Crystal record: La2Ru6Si3Ge (P-6m2)

This crystal was built from LaRu3Ge2 (P63/mcm; itself made from LaRu3Si2 by substitution) by replacing 75% of the Ge by Si in an ordered pattern.

Method
Structure relaxed by PBEsol in the program GPAW. Relaxed separately: the machine-learned potential PET-OMAD-S.

Computing times, on virtual CPUs of a shared server
Method | k-points | One run
PBEsol (GPAW) | 7×7×4 | 2.9 min on 6 CPUs
PET-OMAD-S | n/a | under 1 s on 1 CPU
One run is the wall time to compute the 12-atom cell from scratch, at fixed geometry with those k-points, plus any analysis of its bands, orbitals and charges, which differs between methods.

A machine-learned potential finds that this structure, once disturbed, distorts and gains at least 7 meV per atom. The density of states is a broadened average over interpolated bands, and can be 20% or more from the value at the Fermi level itself.

Structure
The crystal is hexagonal, P-6m2 (No. 187), with a = 5.603 Å, c = 7.314 Å. Its sites are Si 1e (2/3, 1/3, 0), 1f (2/3, 1/3, 1/2), 1c (1/3, 2/3, 0); Ge 1d (1/3, 2/3, 1/2); Ru 6n (0.5013, 0.0025, 0.246); La 1a (0, 0, 0), 1b (0, 0, 1/2).

Properties
Property | PBEsol | PET-OMAD-S
Formation energy (eV/atom) | −0.582 | −0.580
Volume per atom (Å³) | 16.57 | 16.55
Density of states within 0.4 eV of E_F (states/eV per atom) | 0.86 | n/a

It has no band gap in PBEsol, and the states at the Fermi level are mainly Ru d.

Stability
At 0 K, PET-OMAD-S finds it unstable, with imaginary vibration at the zone centre (down to 81i cm⁻¹).